Relaxed structures: Ba3Ru2ZnO9

In Ba3Ru2ZnO9, a fraction x of the Ru atoms was replaced by Fe. Every composition used one cell of 15 atoms with 2 of these sites, and the atoms and the lattice relaxed.

Ba3Ru2ZnO9 (P-3m1), relaxed in PBEsol (GPAW):
{"group": "P-3m1", "cell": {"a": 5.645, "c": 6.919}, "sites": [["Ba", "1a", 0, 0, 0], ["Ba", "2d", "1/3", "2/3", 0.3415], ["O", "3e", 0, 0.5, 0], ["O", "6i", 0.1733, 0.3466, 0.6771], ["Ru", "2d", "1/3", "2/3", 0.8383], ["Zn", "1b", 0, 0, 0.5]]}

Ba3FeRuZnO9 (P3m1), spin-polarized, not the ground state, relaxed in PBEsol (GPAW):
{"group": "P3m1", "cell": {"a": 5.622, "c": 6.916}, "sites": [["Ba", "1a", 0, 0, 0.9995], ["Ba", "1b", "1/3", "2/3", 0.3316], ["Ba", "1c", "2/3", "1/3", 0.6636], ["Fe", "1b", "1/3", "2/3", 0.8179], ["O", "3d", 0.0016, 0.5008, 0.0032], ["O", "3d", 0.1748, 0.3496, 0.6805], ["O", "3d", 0.3458, 0.1729, 0.3256], ["Ru", "1c", "2/3", "1/3", 0.1621], ["Zn", "1a", 0, 0, 0.4974]]}

Ba3Fe2ZnO9 (P-3m1), spin-polarized, relaxed in PBEsol (GPAW):
{"group": "P-3m1", "cell": {"a": 5.559, "c": 6.833}, "sites": [["Ba", "1a", 0, 0, 0], ["Ba", "2d", "1/3", "2/3", 0.3304], ["Fe", "2d", "1/3", "2/3", 0.8284], ["O", "3e", 0, 0.5, 0], ["O", "6i", 0.1754, 0.3508, 0.6794], ["Zn", "1b", 0, 0, 0.5]]}
